Relaxed structures: BaTi3O6

In BaTi3O6, every Ti atom was replaced by Zr or Hf. Each began in the structure of BaTi3O6, and the atoms and the lattice relaxed within its symmetry.

BaHf3O6 (P4/mmm), held on the lattice of BaTi3O6, relaxed in PBEsol (Quantum ESPRESSO):
{"group": "P4/mmm", "cell": {"a": 3.917, "c": 7.632}, "sites": [["Ba", "1d", 0.5, 0.5, 0.5], ["Hf", "1c", 0.5, 0.5, 0], ["Hf", "2g", 0, 0, 0.2447], ["O", "1a", 0, 0, 0], ["O", "1b", 0, 0, 0.5], ["O", "4i", 0, 0.5, 0.2021]]}
